Computed properties of PbHgSTe (R3m)

PbHgSTe was modelled from CdHgSTe (R3m; itself made from HgTe by substitution) by replacing Cd by Pb.

Method
PBEsol: plane-wave DFT (VASP), gave the structure
PBEsol0: hybrid DFT (PySCF), at the PBEsol geometry
PET-OMAD-S: machine-learned potential, relaxed for itself
r2SCAN: meta-GGA DFT (GPAW), at the PBEsol geometry

Computing times, on virtual CPUs of a shared server
Method | k-points | One run
PBEsol (VASP) | 8×8×8 | not given
r2SCAN (GPAW) | 8×8×8 | 23 min on 4 CPUs
PBEsol0 (PySCF) | 4×4×4 | not given
PET-OMAD-S | n/a | under 1 s on 1 CPU
One run is the wall time to compute the 4-atom cell from scratch, at fixed geometry with those k-points, plus any analysis of its bands, orbitals and charges, which differs between methods.

The cell's proportions changed by 22% as it relaxed. A machine-learned potential finds that this structure, once disturbed, distorts and gains at least 64 meV per atom. The PBEsol0 k-mesh misses a band edge, which was reached by a step of 0.45 eV along the PBEsol bands. Spin-orbit coupling is left out of the properties listed below, though the crystal holds Hg, Pb and Te. The formation energy's elemental references include the S8 molecule.

Structure
Trigonal, R3m (No. 160, hexagonal axes), with a = 4.263 Å, c = 25.614 Å
S 3a (0, 0, 0.6366)
Pb 3a (0, 0, 0.5101)
Te 3a (0, 0, 0.1097)
Hg 3a (0, 0, 0.9936)

Hg has 3 S at 2.53 and 1 Te at 2.98 Å.

Properties
Property | Method and value
Band gap (eV) | PBEsol gives 0.13, PBEsol0 gives 0.68, r2SCAN gives 0.34
Formation energy (eV/atom) | PBEsol gives −0.116, PET-OMAD-S gives −0.131
Volume per atom (Å³) | PBEsol gives 33.60, PET-OMAD-S gives 33.44
Highest TO phonon at Γ (cm⁻¹) | PET-OMAD-S gives 190

Local-orbital PBE in the program CP2K disagrees on the volume per atom, giving 36.24 Å³.

Stability
At 0 K, local-orbital PBE in the program CP2K finds a vibration that is very soft or unstable.